Relaxed structures: MnBi2Te4

In a sheet of MnBi2Te4, every Te atom was replaced by S or Se. Each began in the structure of MnBi2Te4, and the atoms and the in-plane lattice relaxed within its symmetry.

A sheet of MnBi2Te4, spin-polarized, relaxed in LDA+U (VASP):
7
Lattice="-4.2569 0 0 2.1285 -3.6866 0 0 0 23.797" pbc="T T F"
Te 0 0 6.528
Bi 0 -2.458 8.254
Te -2.128 -1.229 10.361
Mn 0 0 11.898
Te 0 -2.458 13.436
Bi -2.128 -1.229 15.543
Te 0 0 17.269

A sheet of MnBi2S4, spin-polarized, relaxed in PBEsol (GPAW):
7
Lattice="-3.8805 0 0 1.9403 -3.3606 0 0 0 22.433" pbc="T T F"
S 0 0 6.457
Bi 0 -2.24 7.948
S -1.94 -1.12 9.907
Mn 0 0 11.217
S 0 -2.24 12.526
Bi -1.94 -1.12 14.485
S 0 0 15.976

A sheet of MnBi2Se4, spin-polarized, relaxed in PBEsol (GPAW):
7
Lattice="-4.0187 0 0 2.0093 -3.4803 0 0 0 22.9342" pbc="T T F"
Se 0 0 6.457
Bi 0 -2.32 8.053
Se -2.009 -1.16 10.087
Mn 0 0 11.467
Se 0 -2.32 12.847
Bi -2.009 -1.16 14.881
Se 0 0 16.477

A sheet of MnBi2Se4, spin-polarized, relaxed in LDA+U (VASP):
7
Lattice="-4.012 0 0 2.006 -3.4745 0 0 0 22.9342" pbc="T T F"
Se 0 0 6.47
Bi 0 -2.316 8.051
Se -2.006 -1.158 10.054
Mn 0 0 11.467
Se 0 -2.316 12.88
Bi -2.006 -1.158 14.884
Se 0 0 16.464

A sheet of MnBi2Se4, spin-polarized, relaxed in r2SCAN (GPAW):
7
Lattice="-4.0709 0 0 2.0355 -3.5255 0 0 0 22.9342" pbc="T T F"
Se 0 0 6.409
Bi 0 -2.35 7.987
Se -2.035 -1.175 10.03
Mn 0 0 11.467
Se 0 -2.35 12.905
Bi -2.035 -1.175 14.947
Se 0 0 16.525
